Relaxed structures: NbMoS4

Sheets with different numbers of (100) layers were taken from layered NbMoS4, stacked as in the bulk. Indices refer to the conventional cell of the ordered crystal (Cm). On the hexagonal axes of the simpler crystal in which Nb and Mo aren't told apart, (100) is of the type {0001}. Each sheet stands free in vacuum, and its atoms and in-plane lattice relaxed.

NbMoS4 (Cm), relaxed in optB88-vdW (CP2K):
{"group": "Cm", "cell": {"a": 12.19, "b": 3.28, "c": 5.687, "beta": 99.01}, "sites": [["Mo", "2a", 0.4995, 0, 0.4974], ["Nb", "2a", 0.4995, 0.5, 0.0032], ["S", "2a", 0.1281, 0, 0.7052], ["S", "2a", 0.1302, 0.5, 0.2145], ["S", "2a", 0.3693, 0, 0.1268], ["S", "2a", 0.3715, 0.5, 0.6191]]}

A sheet of NbMoS4 (Cm), 1 layer, relaxed in optB88-vdW (CP2K):
6
Lattice="5.6894 0 0 0 3.2826 0 0 0 16.1344" pbc="T T F"
S 3.766 0 6.519
S 0.972 1.641 6.495
Nb 0.021 0 8.065
Mo 2.831 1.641 8.065
S 3.766 0 9.612
S 0.972 1.641 9.636

A sheet of NbMoS4 (Cm), 2 layers, relaxed in optB88-vdW (CP2K):
12
Lattice="5.6881 0 0 0 3.2815 0 0 0 21.9684" pbc="T T F"
S 3.761 0 6.418
S 0.972 1.641 6.391
Nb 0.017 0 7.962
Mo 2.829 1.641 7.97
S 3.766 0 9.51
S 0.968 1.641 9.531
S 0.01 0 12.434
S 2.81 1.641 12.456
Mo 1.872 0 13.993
Nb 4.749 1.641 14.001
S 2.804 1.641 15.547
S 0.016 0 15.576
